Crystal record: BeMnPCl (Cm)

The starting structure is that of BeO (P6_3mc), with O replaced by equal parts of P and Cl and half of the Be replaced by Mn in one ordered arrangement.

How was it computed?
The geometry is from rev-vdW-DF2 (VASP, 500 eV cutoff) under symmetry constraints.

Computing times, on virtual CPUs of a shared server
Method | k-points | One run
rev-vdW-DF2 (VASP) | 11×7×11 | 7.5 min on 16 CPUs
One run is the wall time to compute the 8-atom cell from scratch, at fixed geometry with those k-points, plus any analysis of its bands, orbitals and charges, which differs between methods.

A machine-learned potential finds that this structure, once disturbed, distorts and gains at least 54 meV per atom. The formation energy's elemental references include antiferromagnetic fcc Mn and orthorhombic P. Bulk BeMnPCl was computed with one antiparallel order, which can lower its symmetry. At its relaxed geometry under PBE+D3(BJ), the parallel order ends about 155 meV per magnetic atom higher, and no other order was tried.

Where are the atoms?
The crystal is monoclinic (Cm). Its primitive cell in POSCAR format:
BeMnPCl
1.0
3.6543 0 0
0 6.1687 0.0572
-1.8272 3.1456 6.8949
Be P Cl Mn
2 2 2 2
Direct
0.9447 0.3882 0.8895
0.4509 0.8839 0.9019
0.9492 0.7231 0.8984
0.4514 0.2191 0.9028
0.1698 0.1553 0.3396
0.7182 0.6207 0.4363
0.7832 0.9401 0.5664
0.2875 0.3145 0.5751

Mn has 3 Cl at 2.37 to 2.55 and 1 P at 2.30 Å; Be has 3 P at 2.07 to 2.10 Å.

What does the calculation predict?
Property | rev-vdW-DF2
Band gap (eV) | 0.29
Formation energy (eV/atom) | −0.380
Volume per atom (Å³) | 19.35